Relaxed structures: PtSi2

In PtSi2, a fraction x of the Si atoms was replaced by Ge. Every composition used one cell of 12 atoms with 8 of these sites, and the atoms and the lattice relaxed.

PtSi2 (Fm-3m), relaxed in TPSS (VASP):
{"group": "Fm-3m", "cell": {"a": 5.78}, "sites": [["Pt", "4a", 0, 0, 0], ["Si", "8c", 0.25, 0.25, 0.25]]}

PtSi2 (Fm-3m), relaxed in optB88-vdW (CP2K):
{"group": "Fm-3m", "cell": {"a": 5.841}, "sites": [["Pt", "4a", 0, 0, 0], ["Si", "8c", 0.25, 0.25, 0.25]]}

Pt4Si5Ge3 (P-43m), relaxed in PBEsol (our DFT code):
{"group": "P-43m", "cell": {"a": 5.85}, "sites": [["Ge", "3d", 0, 0, 0.5], ["Pt", "4e", 0.2572, 0.2572, 0.7428], ["Si", "1a", 0, 0, 0], ["Si", "1b", 0.5, 0.5, 0.5], ["Si", "3c", 0, 0.5, 0.5]]}

Pt4Si5Ge3 (P-43m), relaxed in rMS-RPBEl (VASP):
{"group": "P-43m", "cell": {"a": 5.854}, "sites": [["Ge", "3d", 0, 0, 0.5], ["Pt", "4e", 0.257, 0.257, 0.743], ["Si", "1a", 0, 0, 0], ["Si", "1b", 0.5, 0.5, 0.5], ["Si", "3c", 0, 0.5, 0.5]]}

Pt4Si5Ge3 (P-43m), relaxed in HSE06 (our DFT code):
{"group": "P-43m", "cell": {"a": 5.846}, "sites": [["Ge", "3d", 0, 0, 0.5], ["Pt", "4e", 0.2573, 0.2573, 0.7427], ["Si", "1a", 0, 0, 0], ["Si", "1b", 0.5, 0.5, 0.5], ["Si", "3c", 0, 0.5, 0.5]]}

Pt4Si3Ge5 (P-43m), relaxed in PBEsol (our DFT code):
{"group": "P-43m", "cell": {"a": 5.913}, "sites": [["Ge", "1a", 0, 0, 0], ["Ge", "1b", 0.5, 0.5, 0.5], ["Ge", "3d", 0, 0, 0.5], ["Pt", "4e", 0.2552, 0.2552, 0.7448], ["Si", "3c", 0, 0.5, 0.5]]}

Pt4Si3Ge5 (P-43m), relaxed in LDA (GPAW):
{"group": "P-43m", "cell": {"a": 5.874}, "sites": [["Ge", "1a", 0, 0, 0], ["Ge", "1b", 0.5, 0.5, 0.5], ["Ge", "3d", 0, 0, 0.5], ["Pt", "4e", 0.255, 0.255, 0.745], ["Si", "3c", 0, 0.5, 0.5]]}

Pt4Si3Ge5 (P-43m), relaxed in rMS-RPBEl (VASP):
{"group": "P-43m", "cell": {"a": 5.927}, "sites": [["Ge", "1a", 0, 0, 0], ["Ge", "1b", 0.5, 0.5, 0.5], ["Ge", "3d", 0, 0, 0.5], ["Pt", "4e", 0.2553, 0.2553, 0.7447], ["Si", "3c", 0, 0.5, 0.5]]}

Pt4Si3Ge5 (P-43m), relaxed in TPSS (VASP):
{"group": "P-43m", "cell": {"a": 5.956}, "sites": [["Ge", "1a", 0, 0, 0], ["Ge", "1b", 0.5, 0.5, 0.5], ["Ge", "3d", 0, 0, 0.5], ["Pt", "4e", 0.2557, 0.2557, 0.7443], ["Si", "3c", 0, 0.5, 0.5]]}

Pt4Si3Ge5 (P-43m), relaxed in HSE06 (our DFT code):
{"group": "P-43m", "cell": {"a": 5.909}, "sites": [["Ge", "1a", 0, 0, 0], ["Ge", "1b", 0.5, 0.5, 0.5], ["Ge", "3d", 0, 0, 0.5], ["Pt", "4e", 0.2554, 0.2554, 0.7446], ["Si", "3c", 0, 0.5, 0.5]]}

Pt4Si3Ge5 (P-43m), relaxed in optB88-vdW (CP2K):
{"group": "P-43m", "cell": {"a": 6.039}, "sites": [["Ge", "1a", 0, 0, 0], ["Ge", "1b", 0.5, 0.5, 0.5], ["Ge", "3d", 0, 0, 0.5], ["Pt", "4e", 0.2563, 0.2563, 0.7437], ["Si", "3c", 0, 0.5, 0.5]]}

Pt2SiGe3 (Pn-3m), relaxed in PBEsol (our DFT code):
{"group": "Pn-3m", "origin": 2, "cell": {"a": 5.944}, "sites": [["Ge", "6d", 0.25, 0.25, 0.75], ["Pt", "4c", 0, 0, 0.5], ["Si", "2a", 0.25, 0.25, 0.25]]}

Pt2SiGe3 (Pn-3m), relaxed in rMS-RPBEl (VASP):
{"group": "Pn-3m", "origin": 2, "cell": {"a": 5.952}, "sites": [["Ge", "6d", 0.25, 0.25, 0.75], ["Pt", "4c", 0, 0, 0.5], ["Si", "2a", 0.25, 0.25, 0.25]]}

Pt2SiGe3 (Pn-3m), relaxed in HSE06 (our DFT code):
{"group": "Pn-3m", "origin": 2, "cell": {"a": 5.947}, "sites": [["Ge", "6d", 0.25, 0.25, 0.75], ["Pt", "4c", 0, 0, 0.5], ["Si", "2a", 0.25, 0.25, 0.25]]}

PtGe2 (Fm-3m), relaxed in TPSS (VASP):
{"group": "Fm-3m", "cell": {"a": 6.053}, "sites": [["Ge", "8c", 0.25, 0.25, 0.25], ["Pt", "4a", 0, 0, 0]]}
